Relaxed structures: PtS

In PtS, every S atom was replaced by O or Te. Each began in the structure of PtS, and the atoms and the lattice relaxed within its symmetry.

PtS (P42/m), relaxed in r2SCAN (VASP):
{"group": "P4_2/m", "cell": {"a": 6.451, "c": 6.617}, "sites": [["Pt", "2c", 0, 0.5, 0], ["Pt", "2e", 0, 0, 0.25], ["Pt", "4j", 0.2557, 0.5289, 0.5], ["S", "8k", 0.1937, 0.3072, 0.2268]]}

PtO (P42/m), relaxed in r2SCAN (VASP):
{"group": "P4_2/m", "cell": {"a": 5.768, "c": 5.848}, "sites": [["O", "8k", 0.1925, 0.3065, 0.2259], ["Pt", "2c", 0, 0.5, 0], ["Pt", "2e", 0, 0, 0.25], ["Pt", "4j", 0.2519, 0.53, 0.5]]}

PtO (P42/m), relaxed in PBEsol (Quantum ESPRESSO):
{"group": "P4_2/m", "cell": {"a": 5.714, "c": 5.81}, "sites": [["O", "8k", 0.1933, 0.3057, 0.2248], ["Pt", "2c", 0, 0.5, 0], ["Pt", "2e", 0, 0, 0.25], ["Pt", "4j", 0.2517, 0.5272, 0.5]]}

PtTe (P42/m), relaxed in r2SCAN (VASP):
{"group": "P4_2/m", "cell": {"a": 7.213, "c": 7.402}, "sites": [["Pt", "2c", 0, 0.5, 0], ["Pt", "2e", 0, 0, 0.25], ["Pt", "4j", 0.2589, 0.529, 0.5], ["Te", "8k", 0.194, 0.3071, 0.2276]]}

PtTe (P42/m), relaxed in PBEsol (Quantum ESPRESSO):
{"group": "P4_2/m", "cell": {"a": 7.157, "c": 7.382}, "sites": [["Pt", "2c", 0, 0.5, 0], ["Pt", "2e", 0, 0, 0.25], ["Pt", "4j", 0.2621, 0.5265, 0.5], ["Te", "8k", 0.1958, 0.3064, 0.2277]]}
